Relaxed structures: LiTiS2

In LiTiS2, every S atom was replaced by O, Se or Te. Each began in the structure of LiTiS2, and the atoms and the lattice relaxed within its symmetry.

LiTiS2 (P-3m1), relaxed in LDA+U (VASP):
{"group": "P-3m1", "cell": {"a": 3.395, "c": 6.091}, "sites": [["Li", "1b", 0, 0, 0.5], ["S", "2d", "1/3", "2/3", 0.2422], ["Ti", "1a", 0, 0, 0]]}

LiTiO2 (P-3m1), relaxed in PBEsol (our DFT code):
{"group": "P-3m1", "cell": {"a": 2.844, "c": 5.162}, "sites": [["Li", "1b", 0, 0, 0.5], ["O", "2d", "1/3", "2/3", 0.2338], ["Ti", "1a", 0, 0, 0]]}

LiTiO2 (P-3m1), relaxed in LDA+U (VASP):
{"group": "P-3m1", "cell": {"a": 2.854, "c": 5.129}, "sites": [["Li", "1b", 0, 0, 0.5], ["O", "2d", "1/3", "2/3", 0.2368], ["Ti", "1a", 0, 0, 0]]}

LiTiO2 (P-3m1), relaxed in r2SCAN (our DFT code):
{"group": "P-3m1", "cell": {"a": 2.863, "c": 5.164}, "sites": [["Li", "1b", 0, 0, 0.5], ["O", "2d", "1/3", "2/3", 0.233], ["Ti", "1a", 0, 0, 0]]}

LiTiSe2 (P-3m1), relaxed in PBEsol (our DFT code):
{"group": "P-3m1", "cell": {"a": 3.559, "c": 6.439}, "sites": [["Li", "1b", 0, 0, 0.5], ["Se", "2d", "1/3", "2/3", 0.2403], ["Ti", "1a", 0, 0, 0]]}

LiTiSe2 (P-3m1), relaxed in LDA+U (VASP):
{"group": "P-3m1", "cell": {"a": 3.572, "c": 6.36}, "sites": [["Li", "1b", 0, 0, 0.5], ["Se", "2d", "1/3", "2/3", 0.2443], ["Ti", "1a", 0, 0, 0]]}

LiTiSe2 (P-3m1), relaxed in r2SCAN (our DFT code):
{"group": "P-3m1", "cell": {"a": 3.624, "c": 6.476}, "sites": [["Li", "1b", 0, 0, 0.5], ["Se", "2d", "1/3", "2/3", 0.2378], ["Ti", "1a", 0, 0, 0]]}

LiTiTe2 (P-3m1), spin-polarized, relaxed in PBEsol (our DFT code):
{"group": "P-3m1", "cell": {"a": 3.869, "c": 6.879}, "sites": [["Li", "1b", 0, 0, 0.5], ["Te", "2d", "1/3", "2/3", 0.241], ["Ti", "1a", 0, 0, 0]]}

LiTiTe2 (P-3m1), spin-polarized, relaxed in LDA+U (VASP):
{"group": "P-3m1", "cell": {"a": 3.944, "c": 6.692}, "sites": [["Li", "1b", 0, 0, 0.5], ["Te", "2d", "1/3", "2/3", 0.2451], ["Ti", "1a", 0, 0, 0]]}

LiTiSe2 (P-3m1), held on the lattice of LiTiS2, relaxed in PBEsol (our DFT code):
{"group": "P-3m1", "cell": {"a": 3.383, "c": 6.155}, "sites": [["Li", "1b", 0, 0, 0.5], ["Se", "2d", "1/3", "2/3", 0.2535], ["Ti", "1a", 0, 0, 0]]}

LiTiSe2 (P-3m1), held on the lattice of LiTiS2, relaxed in LDA+U (VASP):
{"group": "P-3m1", "cell": {"a": 3.395, "c": 6.091}, "sites": [["Li", "1b", 0, 0, 0.5], ["Se", "2d", "1/3", "2/3", 0.2578], ["Ti", "1a", 0, 0, 0]]}

LiTiSe2 (P-3m1), held on the lattice of LiTiS2, relaxed in r2SCAN (our DFT code):
{"group": "P-3m1", "cell": {"a": 3.441, "c": 6.192}, "sites": [["Li", "1b", 0, 0, 0.5], ["Se", "2d", "1/3", "2/3", 0.2511], ["Ti", "1a", 0, 0, 0]]}
